Relaxed structures: Mo4Se5Te3

The amount of S in Mo4Se5Te3 was varied, by putting it in place of one Se atom (site 1 of 5) in cells of 48, 24 and 12 atoms. In each cell the atoms and the lattice relaxed.

Mo4Se5Te3 (Cm), relaxed in r2SCAN+D3(BJ):
{"group": "Cm", "cell": {"a": 27.524, "b": 3.387, "c": 5.863, "beta": 102.27}, "sites": [["Mo", "2a", 0.121, 0, 0.455], ["Mo", "2a", 0.1212, 0.5, 0.9542], ["Mo", "2a", 0.3741, 0, 0.0357], ["Mo", "2a", 0.3743, 0.5, 0.5455], ["Se", "2a", 0.0611, 0, 0.7291], ["Se", "2a", 0.0613, 0.5, 0.2273], ["Se", "2a", 0.3132, 0, 0.6451], ["Se", "2a", 0.3148, 0.5, 0.1492], ["Se", "2a", 0.4351, 0, 0.768], ["Te", "2a", 0.1903, 0.5, 0.3573], ["Te", "2a", 0.1906, 0, 0.8571], ["Te", "2a", 0.4432, 0.5, 0.2765]]}

Mo4Se5Te3 (Cm), relaxed in rVV10:
{"group": "Cm", "cell": {"a": 27.817, "b": 3.446, "c": 5.964, "beta": 102.38}, "sites": [["Mo", "2a", 0.121, 0, 0.4549], ["Mo", "2a", 0.1212, 0.5, 0.954], ["Mo", "2a", 0.3741, 0, 0.0357], ["Mo", "2a", 0.3743, 0.5, 0.5457], ["Se", "2a", 0.0606, 0, 0.7285], ["Se", "2a", 0.0608, 0.5, 0.2265], ["Se", "2a", 0.3127, 0, 0.6445], ["Se", "2a", 0.3143, 0.5, 0.1487], ["Se", "2a", 0.4356, 0, 0.7688], ["Te", "2a", 0.1908, 0.5, 0.3578], ["Te", "2a", 0.1911, 0, 0.8577], ["Te", "2a", 0.4437, 0.5, 0.2772]]}

Mo4Se5Te3 (Cm), relaxed in r2SCAN+D3(BJ)-ATM:
{"group": "Cm", "cell": {"a": 27.793, "b": 3.393, "c": 5.874, "beta": 102.17}, "sites": [["Mo", "2a", 0.1211, 0, 0.4551], ["Mo", "2a", 0.1213, 0.5, 0.9544], ["Mo", "2a", 0.3741, 0, 0.0356], ["Mo", "2a", 0.3742, 0.5, 0.5454], ["Se", "2a", 0.0618, 0, 0.7298], ["Se", "2a", 0.062, 0.5, 0.2282], ["Se", "2a", 0.3137, 0, 0.6456], ["Se", "2a", 0.3154, 0.5, 0.1496], ["Se", "2a", 0.4344, 0, 0.7672], ["Te", "2a", 0.1897, 0.5, 0.3567], ["Te", "2a", 0.1899, 0, 0.8566], ["Te", "2a", 0.4425, 0.5, 0.2758]]}

S substituting for Se (site 1 of 5) in Mo4Se5Te3 (Cm), 5% S, relaxed in r2SCAN+D3(BJ):
48
Lattice="1.2179 -6.7657 -5.7268 -1.2182 -6.7642 5.725 -12.5348 1.6902 -5.6514" pbc="T T T"
Te -10.217 -5.076 -9.155
Se -6.84 -5.075 -8.428
Mo -8.818 -8.455 -6.83
Mo -8.818 -5.073 -6.83
Se -10.613 -10.149 -6.25
Se -10.616 -6.762 -6.24
Se -10.616 -3.385 -6.239
Te -3.995 -8.457 -5.833
Te -3.994 -5.075 -5.832
Se -7.412 -6.758 -5.555
Se -7.41 -3.39 -5.553
Se -0.595 -5.074 -5.116
Mo -2.372 -6.766 -4.488
Mo -2.373 -3.384 -4.487
Mo -9.405 -10.149 -4.029
Mo -9.422 -6.737 -4.006
Mo -9.422 -3.413 -4.006
Mo -9.405 0 -4.027
Te -11.434 -8.459 -3.423
Te -11.486 -5.075 -3.436
Te -11.435 -1.693 -3.426
Te -4.609 -10.147 -2.974
Te -4.611 -6.762 -2.972
Te -4.612 -3.386 -2.971
Se -8.063 -8.444 -2.704
S -8.215 -5.075 -2.736
Se -8.063 -1.706 -2.704
Se -1.201 -10.147 -2.242
Se -1.199 -6.766 -2.242
Se -1.2 -3.382 -2.241
Mo -2.985 -11.838 -1.633
Mo -2.985 -8.456 -1.634
Mo -2.981 -5.074 -1.632
Mo -2.985 -1.693 -1.632
Mo -10.035 -8.458 -1.101
Mo -10.037 -5.074 -1.143
Se -11.83 -6.764 -0.524
Te -5.212 -8.456 -0.107
Te -5.213 -5.074 -0.112
Se -8.62 -6.755 0.139
Se -8.621 -3.391 0.138
Se -1.815 -8.458 0.608
Se -1.812 -5.073 0.61
Se -1.813 -1.691 0.61
Mo -3.589 -6.764 1.236
Mo -3.59 -3.383 1.237
Te -5.826 -6.765 2.752
Se -2.421 -6.765 3.485

S substituting for Se (site 1 of 5) in Mo4Se5Te3 (Cm), 5% S, relaxed in rVV10:
48
Lattice="1.2379 -6.8827 -5.8244 -1.2375 -6.883 5.8248 -12.6434 1.7212 -5.7291" pbc="T T T"
Te -10.313 -5.161 -9.295
Se -6.875 -5.161 -8.556
Mo -8.89 -8.601 -6.928
Mo -8.89 -5.162 -6.93
Se -10.717 -10.326 -6.34
Se -10.721 -6.88 -6.329
Se -10.721 -3.444 -6.329
Te -4.037 -8.603 -5.928
Te -4.037 -5.162 -5.928
Se -7.456 -6.875 -5.632
Se -7.457 -3.448 -5.632
Se -0.577 -5.162 -5.2
Mo -2.386 -6.882 -4.559
Mo -2.387 -3.442 -4.559
Mo -9.485 -10.325 -4.081
Mo -9.502 -6.85 -4.056
Mo -9.503 -3.473 -4.056
Mo -9.485 0.002 -4.081
Te -11.55 -8.603 -3.468
Te -11.607 -5.162 -3.479
Te -11.55 -1.719 -3.467
Te -4.664 -10.324 -3.02
Te -4.666 -6.879 -3.018
Te -4.667 -3.445 -3.018
S -8.28 -5.162 -2.767
Se -8.119 -8.589 -2.734
Se -8.119 -1.734 -2.734
Se -1.192 -10.324 -2.275
Se -1.191 -6.883 -2.274
Se -1.191 -3.441 -2.274
Mo -3.009 -12.044 -1.655
Mo -3.01 -8.603 -1.658
Mo -3.007 -5.162 -1.656
Mo -3.01 -1.722 -1.657
Mo -10.128 -8.605 -1.104
Mo -10.128 -5.162 -1.148
Se -11.955 -6.881 -0.515
Te -5.275 -8.604 -0.104
Te -5.278 -5.162 -0.109
Se -8.685 -6.873 0.157
Se -8.685 -3.451 0.157
Se -1.817 -8.605 0.623
Se -1.815 -5.161 0.624
Se -1.816 -1.721 0.624
Mo -3.624 -6.881 1.262
Mo -3.625 -3.443 1.263
Te -5.9 -6.883 2.805
Se -2.432 -6.883 3.551

S substituting for Se (site 1 of 5) in Mo4Se5Te3 (Cm), 5% S, relaxed in r2SCAN+D3(BJ)-ATM:
48
Lattice="1.2201 -6.7768 -5.736 -1.22 -6.7771 5.7363 -12.672 1.6946 -5.6866" pbc="T T T"
Te -10.317 -5.082 -9.186
Se -6.939 -5.082 -8.461
Mo -8.918 -8.469 -6.858
Mo -8.917 -5.083 -6.859
Se -10.712 -10.166 -6.277
Se -10.715 -6.774 -6.267
Se -10.715 -3.391 -6.268
Te -4.028 -8.471 -5.848
Te -4.028 -5.083 -5.848
Se -7.512 -6.77 -5.581
Se -7.512 -3.395 -5.581
Se -0.629 -5.082 -5.131
Mo -2.406 -6.777 -4.502
Mo -2.407 -3.389 -4.502
Mo -9.506 -10.166 -4.052
Mo -9.507 0.001 -4.053
Mo -9.525 -6.747 -4.03
Mo -9.525 -3.417 -4.03
Te -11.591 -5.082 -3.459
Te -11.538 -8.472 -3.448
Te -11.538 -1.693 -3.448
Te -4.644 -10.165 -2.984
Te -4.645 -6.774 -2.982
Te -4.645 -3.392 -2.982
S -8.32 -5.082 -2.76
Se -8.165 -8.457 -2.727
Se -8.166 -1.708 -2.727
Se -1.236 -10.165 -2.253
Se -1.235 -6.778 -2.253
Se -1.235 -3.388 -2.252
Mo -3.02 -11.859 -1.64
Mo -3.02 -8.471 -1.642
Mo -3.017 -5.083 -1.64
Mo -3.02 -1.695 -1.641
Mo -10.14 -5.083 -1.163
Mo -10.138 -8.473 -1.122
Se -11.932 -6.776 -0.541
Te -5.248 -8.471 -0.112
Te -5.249 -5.083 -0.116
Se -8.724 -6.768 0.121
Se -8.724 -3.398 0.121
Se -1.85 -8.472 0.604
Se -1.848 -5.082 0.605
Se -1.849 -1.694 0.605
Mo -3.626 -6.776 1.232
Mo -3.626 -3.389 1.233
Te -5.863 -6.777 2.752
Se -2.458 -6.777 3.484

S substituting for Se (site 1 of 5) in Mo4Se5Te3 (Cm), 10% S, relaxed in r2SCAN+D3(BJ):
24
Lattice="1.2158 -3.3768 -5.717 -1.2164 -3.3782 5.7177 -12.5185 1.6882 -5.6442" pbc="T T T"
Te -10.197 -1.689 -9.138
Mo -8.797 -1.69 -6.82
Se -10.591 -3.381 -6.231
Se -10.591 0.001 -6.232
Te -3.993 -1.689 -5.825
Se -7.386 -3.38 -5.559
Mo -2.372 -3.378 -4.48
Mo -9.393 -3.357 -4.001
Mo -9.393 -0.024 -4.002
Te -11.455 -1.69 -3.429
Te -4.613 -3.373 -2.968
Te -4.612 -0.001 -2.969
Se -8.038 -5.068 -2.697
S -8.189 -1.69 -2.728
Se -1.197 -3.377 -2.236
Mo -2.984 -5.065 -1.631
Mo -2.98 -1.687 -1.629
Mo -10.011 -1.691 -1.129
Te -5.213 -1.689 -0.111
Se -8.602 -3.378 0.159
Se -1.811 -5.067 0.609
Se -1.809 -1.688 0.61
Mo -3.587 -3.376 1.236
Se -2.414 -3.376 3.481

S substituting for Se (site 1 of 5) in Mo4Se5Te3 (Cm), 10% S, relaxed in rVV10:
24
Lattice="1.2361 -3.4365 -5.8152 -1.2363 -3.4368 5.8154 -12.6296 1.7182 -5.7203" pbc="T T T"
Te -10.293 -1.719 -9.28
Mo -8.87 -1.719 -6.92
Se -10.696 -3.44 -6.322
Se -10.696 0.002 -6.322
Te -4.038 -1.718 -5.92
Se -7.431 -3.438 -5.638
Mo -2.389 -3.438 -4.553
Mo -9.474 -3.412 -4.052
Mo -9.474 -0.025 -4.052
Te -11.575 -1.719 -3.471
Te -4.668 -3.433 -3.015
Te -4.668 -0.002 -3.016
S -8.255 -1.719 -2.759
Se -8.095 -5.156 -2.727
Se -1.19 -3.437 -2.271
Mo -3.01 -5.154 -1.657
Mo -3.006 -1.718 -1.655
Mo -10.102 -1.719 -1.133
Te -5.278 -1.718 -0.11
Se -8.668 -3.436 0.178
Se -1.816 -5.156 0.622
Se -1.813 -1.717 0.624
Mo -3.624 -3.435 1.261
Se -2.427 -3.435 3.545

S substituting for Se (site 1 of 5) in Mo4Se5Te3 (Cm), 10% S, relaxed in r2SCAN+D3(BJ)-ATM:
24
Lattice="1.2184 -3.3841 -5.7272 -1.2183 -3.3838 5.7271 -12.6578 1.6921 -5.6783" pbc="T T T"
Te -10.299 -1.692 -9.172
Mo -8.898 -1.692 -6.85
Se -10.691 -3.386 -6.26
Se -10.691 0.002 -6.26
Te -4.03 -1.691 -5.841
Se -7.486 -3.385 -5.587
Mo -2.407 -3.384 -4.496
Mo -9.496 -3.362 -4.027
Mo -9.496 -0.023 -4.027
Te -11.559 -1.692 -3.451
Te -4.647 -3.381 -2.98
Te -4.646 -0.002 -2.979
S -8.294 -1.692 -2.752
Se -8.141 -5.076 -2.721
Se -1.233 -3.385 -2.249
Mo -3.02 -5.075 -1.64
Mo -3.017 -1.692 -1.639
Mo -10.114 -1.692 -1.148
Te -5.25 -1.692 -0.117
Se -8.705 -3.383 0.14
Se -1.848 -5.076 0.603
Se -1.846 -1.691 0.604
Mo -3.625 -3.383 1.231
Se -2.453 -3.383 3.478

S substituting for Se (site 1 of 5) in Mo4Se5Te3 (Cm), 20% S, relaxed in r2SCAN+D3(BJ):
12
Lattice="0 -3.3689 0 1.212 0 -5.6997 12.4929 1.6844 5.6301" pbc="T T T"
Mo 4.352 -1.684 -4.045
Te 2.298 0 -3.489
S 5.564 0 -2.787
Mo 3.741 0 -1.193
Se 1.947 -1.684 -0.58
Te 8.489 0 -0.184
Se 5.15 -1.684 0.091
Se 11.896 0 0.538
Mo 10.115 -1.684 1.161
Te 7.871 -1.684 2.669
Se 11.296 -1.684 3.4
Mo 9.51 0 4.002

S substituting for Se (site 1 of 5) in Mo4Se5Te3 (Cm), 20% S, relaxed in rVV10:
12
Lattice="0 -3.4271 0 1.2317 0 -5.7964 12.5949 1.7136 5.7041" pbc="T T T"
Mo 4.4 -1.714 -4.116
Te 2.308 0 -3.555
S 5.626 0 -2.841
Mo 3.778 0 -1.22
Se 1.953 -1.714 -0.594
Te 8.549 0 -0.204
Se 5.213 -1.714 0.088
Se 12.015 0 0.53
Mo 10.203 -1.714 1.166
Te 7.919 -1.714 2.698
Se 11.408 -1.714 3.442
Mo 9.588 0 4.052

S substituting for Se (site 1 of 5) in Mo4Se5Te3 (Cm), 20% S, relaxed in r2SCAN+D3(BJ)-ATM:
12
Lattice="0 -3.3747 0 1.214 0 -5.7096 12.6264 1.6873 5.6637" pbc="T T T"
Mo 4.387 -1.687 -4.045
Te 2.332 0 -3.487
S 5.597 0 -2.786
Mo 3.776 0 -1.188
Se 1.984 -1.687 -0.573
Te 8.59 0 -0.167
Se 5.186 -1.687 0.098
Se 11.997 0 0.556
Mo 10.216 -1.687 1.18
Te 7.973 -1.687 2.691
Se 11.396 -1.687 3.421
Mo 9.609 0 4.026
